Computed properties of Ag3InGa2S6 (C2/m)

This crystal was derived from AgAlS2 (P3m1) by replacing Al by Ga, then relaxing it anew from a structure of space group R-3m, then replacing 33.3% of the Ga by In in an ordered pattern.

How was it computed?
We optimised the atoms and lattice with plane-wave r2SCAN in our DFT code, keeping the symmetry. We then ran G0W0@HSE06 (VASP) on the result.

Computing times, on virtual CPUs of a shared AMD EPYC server
Method | k-points | One run
r2SCAN (our DFT code) | 5×5×4 | 89 s on 1 CPU
r2SCAN+D3(BJ)-ATM (our DFT code) | 5×5×4 | 46 s on 1 CPU
TASK (GPAW) | 5×5×4 | not given
PBE0 (our DFT code) | 3×3×2 | 82 s on 1 CPU
HSE06 (our DFT code) | 3×3×2 | 73 s on 1 CPU
G0W0@HSE06 (VASP) | 2×2×2 | not given
evGW0@r2SCAN (VASP) | 2×2×2 | not given
One run is the wall time to compute the 12-atom cell from scratch, at fixed geometry with those k-points, plus any analysis of its bands, orbitals and charges, which differs between methods.

The G0W0@HSE06 k-mesh misses a band edge, which was reached by a step of 0.11 eV along the r2SCAN bands. The formation energy's elemental references include the S8 molecule.

Where are the atoms?
data_Ag3InGa2S6
_symmetry_space_group_name_H-M 'C2/m'
_symmetry_Int_Tables_number 12
_cell_length_a 6.367
_cell_length_b 11.029
_cell_length_c 7.673
_cell_angle_alpha 90
_cell_angle_beta 106.11
_cell_angle_gamma 90
loop_
_atom_site_label
_atom_site_fract_x
_atom_site_fract_y
_atom_site_fract_z
In1 0 0.5 0.5
Ga1 0 0.1677 0.5
S1 0.0887 0 0.3194
S2 0.1139 0.3241 0.3185
Ag1 0 0 0
Ag2 0 0.3139 0

What is known of its stability?
At 0 K, r2SCAN finds no imaginary vibration at the zone centre, though PBEsol in our DFT code finds a vibration that is very soft or unstable. Its r2SCAN energy of mixing from AgGaS2 and AgInS2 in the R-3m structure is +8 meV/atom.

What does the calculation predict?
Method | Band gap (eV) | Formation energy (eV/atom) | Volume per atom (Å³) | Mean static permittivity
r2SCAN | 1.40 | −0.513 | 21.57 | 11.8
G0W0@HSE06 | 2.19 | n/a | n/a | n/a

In r2SCAN the gap is indirect; the valence edge is mainly S p. The self-consistent evGW0@r2SCAN in the program VASP gives a band gap of 2.04 eV. rVV10 in the program VASP disagrees on the band gap, giving 0.80 eV. All-electron WC in the program FLEUR disagrees on the band gap, giving 0.81 eV. Local-orbital WC in the program SIESTA has no result, as its relaxation didn't settle in 14 steps. The machine-learned potential PET-MAD-S 1.6+D3(BJ) has no result, as it relaxes the crystal to another structure.